Relaxed structures: NiSi2

Films of NiSi2 with (111) faces were cut to different thicknesses. Each has the bulk's composition, and bare surfaces. The in-plane lattice was held at the bulk's, and all atoms relaxed.

The (111) surface of NiSi2 (Fm-3m), 9.3 Å film, relaxed in PBEsol (GPAW):
9
Lattice="3.8177 0 0 -1.9089 3.3063 0 0 0 20.7802" pbc="T T F"
Si 0 0 6.613
Ni 0 2.204 7.309
Si 1.909 1.102 8.029
Si 0 2.204 9.609
Ni 1.909 1.102 10.39
Si 0 0 11.171
Si 1.909 1.102 12.751
Ni 0 0 13.471
Si 0 2.204 14.167

The (111) surface of NiSi2 (Fm-3m), 12.4 Å film, relaxed in PBEsol (GPAW):
12
Lattice="3.8177 0 0 -1.9089 3.3063 0 0 0 23.8923" pbc="T T F"
Si 0 0 6.604
Ni 0 2.204 7.303
Si 1.909 1.102 8.021
Si 0 2.204 9.602
Ni 1.909 1.102 10.383
Si 0 0 11.173
Si 1.909 1.102 12.719
Ni 0 0 13.51
Si 0 2.204 14.29
Si 0 0 15.871
Ni 0 2.204 16.589
Si 1.909 1.102 17.288

The (111) surface of NiSi2 (Fm-3m), 15.6 Å film, relaxed in PBEsol (GPAW):
15
Lattice="3.8177 0 0 -1.9089 3.3063 0 0 0 27.0044" pbc="T T F"
Si 0 0 6.596
Ni 0 2.204 7.295
Si 1.909 1.102 8.01
Si 0 2.204 9.594
Ni 1.909 1.102 10.372
Si 0 0 11.168
Si 1.909 1.102 12.71
Ni 0 0 13.502
Si 0 2.204 14.295
Si 0 0 15.836
Ni 0 2.204 16.632
Si 1.909 1.102 17.411
Si 0 2.204 18.995
Ni 1.909 1.102 19.71
Si 0 0 20.409

The (111) surface of NiSi2 (Fm-3m), 18.7 Å film, relaxed in PBEsol (GPAW):
18
Lattice="3.8177 0 0 -1.9089 3.3063 0 0 0 30.1164" pbc="T T F"
Si 0 0 6.602
Ni 0 2.204 7.31
Si 1.909 1.102 8.017
Si 0 2.204 9.606
Ni 1.909 1.102 10.382
Si 0 0 11.163
Si 1.909 1.102 12.719
Ni 0 0 13.498
Si 0 2.204 14.282
Si 0 0 15.834
Ni 0 2.204 16.618
Si 1.909 1.102 17.397
Si 0 2.204 18.954
Ni 1.909 1.102 19.734
Si 0 0 20.511
Si 1.909 1.102 22.1
Ni 0 0 22.807
Si 0 2.204 23.515
